Relaxed structures: Y2O3

Biaxial strain was applied to Y2O3 in the (001) plane. Positive strain is tensile. The atoms and the rest of the lattice relaxed, so that the only stress is the imposed one.

Y2O3 (Ia-3), -1% biaxial strain in the (001) plane, relaxed in PBEsol (Quantum ESPRESSO):
{"group": "Ibca", "cell": {"a": 10.439, "b": 10.439, "c": 10.652}, "sites": [["O", "16f", 0.0981, 0.1413, 0.6297], ["O", "16f", 0.1295, 0.0975, 0.3602], ["O", "16f", 0.1416, 0.1299, 0.9003], ["Y", "8a", 0, 0, 0], ["Y", "8c", 0.2174, 0, 0.75], ["Y", "8d", 0.25, 0.2171, 0.5], ["Y", "8e", 0, 0.25, 0.2825]]}

Y2O3 (Ia-3), -2% biaxial strain in the (001) plane, relaxed in PBEsol (Quantum ESPRESSO):
{"group": "Ibca", "cell": {"a": 10.334, "b": 10.334, "c": 10.756}, "sites": [["O", "16f", 0.0977, 0.1419, 0.6296], ["O", "16f", 0.1291, 0.0965, 0.3609], ["O", "16f", 0.1425, 0.13, 0.8993], ["Y", "8a", 0, 0, 0], ["Y", "8c", 0.2176, 0, 0.75], ["Y", "8d", 0.25, 0.217, 0.5], ["Y", "8e", 0, 0.25, 0.2821]]}

Y2O3 (Ia-3), -3% biaxial strain in the (001) plane, relaxed in PBEsol (Quantum ESPRESSO):
{"group": "Ibca", "cell": {"a": 10.228, "b": 10.228, "c": 10.861}, "sites": [["O", "16f", 0.0973, 0.1425, 0.6295], ["O", "16f", 0.1288, 0.0956, 0.3615], ["O", "16f", 0.1435, 0.13, 0.8983], ["Y", "8a", 0, 0, 0], ["Y", "8c", 0.2179, 0, 0.75], ["Y", "8d", 0.25, 0.217, 0.5], ["Y", "8e", 0, 0.25, 0.2818]]}

Y2O3 (Ia-3), -3% biaxial strain in the (001) plane, other dimensions held, relaxed in PBEsol (Quantum ESPRESSO):
{"group": "Ibca", "cell": {"a": 10.228, "b": 10.228, "c": 10.545}, "sites": [["O", "16f", 0.0975, 0.1425, 0.6292], ["O", "16f", 0.1289, 0.0967, 0.3597], ["O", "16f", 0.1429, 0.1294, 0.9002], ["Y", "8a", 0, 0, 0], ["Y", "8c", 0.2178, 0, 0.75], ["Y", "8d", 0.25, 0.2173, 0.5], ["Y", "8e", 0, 0.25, 0.2819]]}
